Relaxed structures: RuAl2

One point defect at a time was put into RuAl2: Al vacancy; Al-on-Ru antisite; H interstitial. The perfect cell has 27 atoms. Its lattice was held, and the atoms relaxed.

A neutral Al vacancy in RuAl2 (I4/mmm), 27-atom cell, relaxed in r2SCAN (VASP):
{"group": "I4mm", "cell": {"a": 9.369, "c": 8.434}, "sites": [["Al", "2a", 0, 0, 0.3597], ["Al", "8c", 0.1585, 0.1585, 0.8383], ["Al", "8c", 0.1696, 0.1696, 0.1629], ["Al", "8d", 0, 0.3295, 0.6531], ["Al", "8d", 0, 0.3354, 0.3413], ["Ru", "2a", 0, 0, 0.019], ["Ru", "8c", 0.1711, 0.1711, 0.4938], ["Ru", "8d", 0, 0.3321, 0.0011]]}

A neutral Al vacancy in RuAl2 (I4/mmm), 27-atom cell, relaxed in PBEsol (VASP):
{"group": "I4mm", "cell": {"a": 9.367, "c": 8.421}, "sites": [["Al", "2a", 0, 0, 0.3612], ["Al", "8c", 0.1571, 0.1571, 0.8377], ["Al", "8c", 0.1694, 0.1694, 0.1637], ["Al", "8d", 0, 0.3294, 0.6528], ["Al", "8d", 0, 0.3361, 0.341], ["Ru", "2a", 0, 0, 0.0198], ["Ru", "8c", 0.1715, 0.1715, 0.4932], ["Ru", "8d", 0, 0.3319, 0.0016]]}

A neutral Al-on-Ru antisite in RuAl2 (I4/mmm), 27-atom cell, spin-polarized, relaxed in r2SCAN (VASP):
{"group": "I4/mmm", "cell": {"a": 9.369, "c": 8.434}, "sites": [["Al", "2a", 0, 0, 0], ["Al", "4e", 0, 0, 0.3456], ["Al", "16m", 0.1699, 0.1699, 0.1622], ["Al", "16n", 0, 0.334, 0.341], ["Ru", "8h", 0.1674, 0.1674, 0.5], ["Ru", "8i", 0, 0.329, 0]]}

A neutral Al-on-Ru antisite in RuAl2 (I4/mmm), 27-atom cell, spin-polarized, relaxed in PBEsol (VASP):
{"group": "I4/mmm", "cell": {"a": 9.367, "c": 8.421}, "sites": [["Al", "2a", 0, 0, 0], ["Al", "4e", 0, 0, 0.3455], ["Al", "16m", 0.1701, 0.1701, 0.162], ["Al", "16n", 0, 0.334, 0.3412], ["Ru", "8h", 0.1672, 0.1672, 0.5], ["Ru", "8i", 0, 0.3293, 0]]}

A neutral H interstitial in RuAl2 (I4/mmm), 27-atom cell, relaxed in r2SCAN (VASP):
{"group": "Imm2", "cell": {"a": 9.369, "b": 9.369, "c": 8.434}, "sites": [["Al", "2a", 0, 0, 0.3345], ["Al", "2a", 0, 0, 0.6554], ["Al", "4c", 0.1635, 0.5, 0.1503], ["Al", "4c", 0.1664, 0.5, 0.8326], ["Al", "4d", 0, 0.3132, 0.662], ["Al", "4d", 0, 0.3317, 0.3356], ["Al", "8e", 0.1658, 0.168, 0.1548], ["Al", "8e", 0.1716, 0.1626, 0.8375], ["H", "2b", 0, 0.5, 0.5986], ["Ru", "2a", 0, 0, 0.9954], ["Ru", "4c", 0.1651, 0.5, 0.4995], ["Ru", "4d", 0, 0.3322, 0.9901], ["Ru", "8e", 0.1671, 0.166, 0.4941]]}

A neutral H interstitial in RuAl2 (I4/mmm), 27-atom cell, relaxed in PBEsol (VASP):
{"group": "Imm2", "cell": {"a": 9.367, "b": 9.367, "c": 8.421}, "sites": [["Al", "2a", 0, 0, 0.3343], ["Al", "2a", 0, 0, 0.6548], ["Al", "4c", 0.1635, 0.5, 0.1499], ["Al", "4c", 0.1657, 0.5, 0.8322], ["Al", "4d", 0, 0.3126, 0.6619], ["Al", "4d", 0, 0.332, 0.3361], ["Al", "8e", 0.1659, 0.1682, 0.1548], ["Al", "8e", 0.1715, 0.1623, 0.8379], ["H", "2b", 0, 0.5, 0.5992], ["Ru", "2a", 0, 0, 0.9958], ["Ru", "4c", 0.165, 0.5, 0.4997], ["Ru", "4d", 0, 0.3321, 0.99], ["Ru", "8e", 0.1672, 0.1659, 0.4936]]}
